Relaxed structures: HfZrN2

One point defect at a time was put into HfZrN2: N vacancy; Zr vacancy; N interstitial. The perfect cell has 36 atoms. Its lattice was held, and the atoms relaxed.

A neutral N interstitial in HfZrN2 (P-6m2), 36-atom cell, relaxed in PBE (VASP):
37
Lattice="4.757 -2.7465 5.4689 0 -5.4929 -5.4689 4.757 2.7465 -5.4689" pbc="T T T"
N 5.086 -3.342 -9.593
N 4.406 -2.164 -9.593
N 4.749 -2.751 -6.846
Hf 3.164 -3.666 -5.471
Hf 6.326 -3.655 -5.466
Hf 4.755 -0.934 -5.466
N 3.189 -5.506 -4.146
N 6.328 -5.476 -4.104
N 1.583 -2.725 -4.146
N 4.756 -2.747 -4.125
N 7.886 -2.683 -4.127
N 6.376 -0.068 -4.127
N 3.179 -0.021 -4.104
Zr 1.542 -4.603 -2.781
Zr 4.738 -4.565 -2.752
Zr 3.172 -1.854 -2.752
Zr 6.349 -1.827 -2.703
Zr 7.827 -4.495 -2.6
Zr 4.778 0.786 -2.6
N 3.121 -5.479 -1.383
N 1.573 -2.797 -1.383
N 6.338 -5.488 -1.348
N 4.759 -2.746 -1.343
N 7.946 -2.691 -1.305
N 3.173 -0.006 -1.348
N 6.4 -0.012 -1.305
Hf 4.737 -6.274 -0.128
Hf 1.692 -1 -0.128
Hf 3.166 -3.665 -0.028
Hf 6.342 -3.641 0.018
Hf 4.775 -0.927 0.018
Hf 7.961 -0.896 0.044
N 4.76 -2.745 1.346
Zr 4.76 -4.56 2.731
Zr 3.188 -1.837 2.731
Zr 6.352 -1.826 2.732
N 4.778 -2.735 4.159
